Relaxed structures: CdHg2SeTe2

In CdHg2SeTe2, every Cd atom was replaced by Mg or Zn. Each began in the structure of CdHg2SeTe2, and the atoms and the lattice relaxed within its symmetry.

CdHg2SeTe2 (P3m1), relaxed in r2SCAN (our DFT code):
{"group": "P3m1", "cell": {"a": 4.558, "c": 11.141}, "sites": [["Cd", "1c", "2/3", "1/3", 0.3335], ["Hg", "1a", 0, 0, 0.9879], ["Hg", "1b", "1/3", "2/3", 0.6784], ["Se", "1b", "1/3", "2/3", 0.9183], ["Te", "1a", 0, 0, 0.244], ["Te", "1c", "2/3", "1/3", 0.5878]]}

CdHg2SeTe2 (P3m1), relaxed in LDA (Quantum ESPRESSO):
{"group": "P3m1", "cell": {"a": 4.47, "c": 10.937}, "sites": [["Cd", "1c", "2/3", "1/3", 0.3336], ["Hg", "1a", 0, 0, 0.9873], ["Hg", "1b", "1/3", "2/3", 0.6791], ["Se", "1b", "1/3", "2/3", 0.9188], ["Te", "1a", 0, 0, 0.2439], ["Te", "1c", "2/3", "1/3", 0.5872]]}

CdHg2SeTe2 (P3m1), relaxed in SCAN+rVV10 (VASP):
{"group": "P3m1", "cell": {"a": 4.51, "c": 11.008}, "sites": [["Cd", "1c", "2/3", "1/3", 0.3341], ["Hg", "1a", 0, 0, 0.9892], ["Hg", "1b", "1/3", "2/3", 0.6759], ["Se", "1b", "1/3", "2/3", 0.9177], ["Te", "1a", 0, 0, 0.2434], ["Te", "1c", "2/3", "1/3", 0.5896]]}

CdHg2SeTe2 (P3m1), relaxed in r2SCAN+D3(BJ) (our DFT code):
{"group": "P3m1", "cell": {"a": 4.53, "c": 11.074}, "sites": [["Cd", "1c", "2/3", "1/3", 0.3336], ["Hg", "1a", 0, 0, 0.9876], ["Hg", "1b", "1/3", "2/3", 0.6786], ["Se", "1b", "1/3", "2/3", 0.9187], ["Te", "1a", 0, 0, 0.2438], ["Te", "1c", "2/3", "1/3", 0.5878]]}

CdHg2SeTe2 (P3m1), relaxed in PBE0 (our DFT code):
{"group": "P3m1", "cell": {"a": 4.556, "c": 11.092}, "sites": [["Cd", "1c", "2/3", "1/3", 0.3336], ["Hg", "1a", 0, 0, 0.9893], ["Hg", "1b", "1/3", "2/3", 0.677], ["Se", "1b", "1/3", "2/3", 0.9181], ["Te", "1a", 0, 0, 0.2438], ["Te", "1c", "2/3", "1/3", 0.5881]]}

CdHg2SeTe2 (P3m1), relaxed in HSE06 (VASP):
{"group": "P3m1", "cell": {"a": 4.566, "c": 11.091}, "sites": [["Cd", "1c", "2/3", "1/3", 0.3335], ["Hg", "1a", 0, 0, 0.989], ["Hg", "1b", "1/3", "2/3", 0.6769], ["Se", "1b", "1/3", "2/3", 0.9183], ["Te", "1a", 0, 0, 0.2439], ["Te", "1c", "2/3", "1/3", 0.5883]]}

MgHg2SeTe2 (P3m1), relaxed in r2SCAN (our DFT code):
{"group": "P3m1", "cell": {"a": 4.541, "c": 11.057}, "sites": [["Hg", "1a", 0, 0, 0.9898], ["Hg", "1b", "1/3", "2/3", 0.6773], ["Mg", "1c", "2/3", "1/3", 0.3308], ["Se", "1b", "1/3", "2/3", 0.9188], ["Te", "1a", 0, 0, 0.2486], ["Te", "1c", "2/3", "1/3", 0.5847]]}

MgHg2SeTe2 (P3m1), relaxed in PBEsol (our DFT code):
{"group": "P3m1", "cell": {"a": 4.504, "c": 10.991}, "sites": [["Hg", "1a", 0, 0, 0.9893], ["Hg", "1b", "1/3", "2/3", 0.6777], ["Mg", "1c", "2/3", "1/3", 0.3315], ["Se", "1b", "1/3", "2/3", 0.9187], ["Te", "1a", 0, 0, 0.247], ["Te", "1c", "2/3", "1/3", 0.5859]]}

MgHg2SeTe2 (P3m1), relaxed in LDA (Quantum ESPRESSO):
{"group": "P3m1", "cell": {"a": 4.46, "c": 10.88}, "sites": [["Hg", "1a", 0, 0, 0.9887], ["Hg", "1b", "1/3", "2/3", 0.6784], ["Mg", "1c", "2/3", "1/3", 0.3312], ["Se", "1b", "1/3", "2/3", 0.9191], ["Te", "1a", 0, 0, 0.2472], ["Te", "1c", "2/3", "1/3", 0.5853]]}

MgHg2SeTe2 (P3m1), relaxed in r2SCAN+D3(BJ) (our DFT code):
{"group": "P3m1", "cell": {"a": 4.514, "c": 10.989}, "sites": [["Hg", "1a", 0, 0, 0.9897], ["Hg", "1b", "1/3", "2/3", 0.6774], ["Mg", "1c", "2/3", "1/3", 0.3307], ["Se", "1b", "1/3", "2/3", 0.9192], ["Te", "1a", 0, 0, 0.2486], ["Te", "1c", "2/3", "1/3", 0.5845]]}

MgHg2SeTe2 (P3m1), relaxed in PBE0 (our DFT code):
{"group": "P3m1", "cell": {"a": 4.531, "c": 11.041}, "sites": [["Hg", "1a", 0, 0, 0.9913], ["Hg", "1b", "1/3", "2/3", 0.6755], ["Mg", "1c", "2/3", "1/3", 0.332], ["Se", "1b", "1/3", "2/3", 0.9182], ["Te", "1a", 0, 0, 0.248], ["Te", "1c", "2/3", "1/3", 0.585]]}

MgHg2SeTe2 (P3m1), relaxed in HSE06 (VASP):
{"group": "P3m1", "cell": {"a": 4.536, "c": 11.046}, "sites": [["Hg", "1a", 0, 0, 0.9916], ["Hg", "1b", "1/3", "2/3", 0.6752], ["Mg", "1c", "2/3", "1/3", 0.3319], ["Se", "1b", "1/3", "2/3", 0.9181], ["Te", "1a", 0, 0, 0.2485], ["Te", "1c", "2/3", "1/3", 0.5846]]}

ZnHg2SeTe2 (P3m1), relaxed in r2SCAN (our DFT code):
{"group": "P3m1", "cell": {"a": 4.446, "c": 10.919}, "sites": [["Hg", "1a", 0, 0, 0.9971], ["Hg", "1b", "1/3", "2/3", 0.6743], ["Se", "1b", "1/3", "2/3", 0.9171], ["Te", "1a", 0, 0, 0.2572], ["Te", "1c", "2/3", "1/3", 0.5731], ["Zn", "1c", "2/3", "1/3", 0.331]]}

ZnHg2SeTe2 (P3m1), relaxed in PBEsol (our DFT code):
{"group": "P3m1", "cell": {"a": 4.41, "c": 10.82}, "sites": [["Hg", "1a", 0, 0, 0.9969], ["Hg", "1b", "1/3", "2/3", 0.6743], ["Se", "1b", "1/3", "2/3", 0.9174], ["Te", "1a", 0, 0, 0.2572], ["Te", "1c", "2/3", "1/3", 0.5734], ["Zn", "1c", "2/3", "1/3", 0.3308]]}

ZnHg2SeTe2 (P3m1), relaxed in LDA (Quantum ESPRESSO):
{"group": "P3m1", "cell": {"a": 4.365, "c": 10.72}, "sites": [["Hg", "1a", 0, 0, 0.9965], ["Hg", "1b", "1/3", "2/3", 0.6753], ["Se", "1b", "1/3", "2/3", 0.9178], ["Te", "1a", 0, 0, 0.2573], ["Te", "1c", "2/3", "1/3", 0.5727], ["Zn", "1c", "2/3", "1/3", 0.3304]]}

ZnHg2SeTe2 (P3m1), relaxed in SCAN+rVV10 (VASP):
{"group": "P3m1", "cell": {"a": 4.402, "c": 10.777}, "sites": [["Hg", "1a", 0, 0, 0.9988], ["Hg", "1b", "1/3", "2/3", 0.6718], ["Se", "1b", "1/3", "2/3", 0.9165], ["Te", "1a", 0, 0, 0.2572], ["Te", "1c", "2/3", "1/3", 0.5747], ["Zn", "1c", "2/3", "1/3", 0.3311]]}

ZnHg2SeTe2 (P3m1), relaxed in r2SCAN+D3(BJ) (our DFT code):
{"group": "P3m1", "cell": {"a": 4.418, "c": 10.859}, "sites": [["Hg", "1a", 0, 0, 0.9973], ["Hg", "1b", "1/3", "2/3", 0.6746], ["Se", "1b", "1/3", "2/3", 0.9174], ["Te", "1a", 0, 0, 0.2572], ["Te", "1c", "2/3", "1/3", 0.5728], ["Zn", "1c", "2/3", "1/3", 0.3307]]}

ZnHg2SeTe2 (P3m1), relaxed in PBE0 (our DFT code):
{"group": "P3m1", "cell": {"a": 4.454, "c": 10.87}, "sites": [["Hg", "1a", 0, 0, 0.9972], ["Hg", "1b", "1/3", "2/3", 0.6726], ["Se", "1b", "1/3", "2/3", 0.9173], ["Te", "1a", 0, 0, 0.2565], ["Te", "1c", "2/3", "1/3", 0.5749], ["Zn", "1c", "2/3", "1/3", 0.3315]]}

ZnHg2SeTe2 (P3m1), relaxed in HSE06 (VASP):
{"group": "P3m1", "cell": {"a": 4.461, "c": 10.878}, "sites": [["Hg", "1a", 0, 0, 0.9973], ["Hg", "1b", "1/3", "2/3", 0.6724], ["Se", "1b", "1/3", "2/3", 0.9173], ["Te", "1a", 0, 0, 0.2566], ["Te", "1c", "2/3", "1/3", 0.5749], ["Zn", "1c", "2/3", "1/3", 0.3315]]}

MgHg2SeTe2 (P3m1), held on the lattice of CdHg2SeTe2, relaxed in r2SCAN (our DFT code):
{"group": "P3m1", "cell": {"a": 4.558, "c": 11.141}, "sites": [["Hg", "1a", 0, 0, 0.9902], ["Hg", "1b", "1/3", "2/3", 0.6775], ["Mg", "1c", "2/3", "1/3", 0.3311], ["Se", "1b", "1/3", "2/3", 0.9183], ["Te", "1a", 0, 0, 0.2482], ["Te", "1c", "2/3", "1/3", 0.5847]]}

MgHg2SeTe2 (P3m1), held on the lattice of CdHg2SeTe2, relaxed in PBEsol (our DFT code):
{"group": "P3m1", "cell": {"a": 4.514, "c": 11.041}, "sites": [["Hg", "1a", 0, 0, 0.9894], ["Hg", "1b", "1/3", "2/3", 0.6779], ["Mg", "1c", "2/3", "1/3", 0.3317], ["Se", "1b", "1/3", "2/3", 0.9183], ["Te", "1a", 0, 0, 0.2467], ["Te", "1c", "2/3", "1/3", 0.586]]}

MgHg2SeTe2 (P3m1), held on the lattice of CdHg2SeTe2, relaxed in LDA (Quantum ESPRESSO):
{"group": "P3m1", "cell": {"a": 4.471, "c": 10.935}, "sites": [["Hg", "1a", 0, 0, 0.9889], ["Hg", "1b", "1/3", "2/3", 0.6786], ["Mg", "1c", "2/3", "1/3", 0.3314], ["Se", "1b", "1/3", "2/3", 0.9187], ["Te", "1a", 0, 0, 0.2469], ["Te", "1c", "2/3", "1/3", 0.5854]]}

MgHg2SeTe2 (P3m1), held on the lattice of CdHg2SeTe2, relaxed in r2SCAN+D3(BJ) (our DFT code):
{"group": "P3m1", "cell": {"a": 4.53, "c": 11.074}, "sites": [["Hg", "1a", 0, 0, 0.99], ["Hg", "1b", "1/3", "2/3", 0.6776], ["Mg", "1c", "2/3", "1/3", 0.331], ["Se", "1b", "1/3", "2/3", 0.9186], ["Te", "1a", 0, 0, 0.2482], ["Te", "1c", "2/3", "1/3", 0.5845]]}

MgHg2SeTe2 (P3m1), held on the lattice of CdHg2SeTe2, relaxed in PBE0 (our DFT code):
{"group": "P3m1", "cell": {"a": 4.556, "c": 11.092}, "sites": [["Hg", "1a", 0, 0, 0.9914], ["Hg", "1b", "1/3", "2/3", 0.6753], ["Mg", "1c", "2/3", "1/3", 0.3321], ["Se", "1b", "1/3", "2/3", 0.918], ["Te", "1a", 0, 0, 0.2479], ["Te", "1c", "2/3", "1/3", 0.5853]]}

MgHg2SeTe2 (P3m1), held on the lattice of CdHg2SeTe2, relaxed in HSE06 (VASP):
{"group": "P3m1", "cell": {"a": 4.565, "c": 11.091}, "sites": [["Hg", "1a", 0, 0, 0.9917], ["Hg", "1b", "1/3", "2/3", 0.6749], ["Mg", "1c", "2/3", "1/3", 0.3319], ["Se", "1b", "1/3", "2/3", 0.918], ["Te", "1a", 0, 0, 0.2485], ["Te", "1c", "2/3", "1/3", 0.585]]}
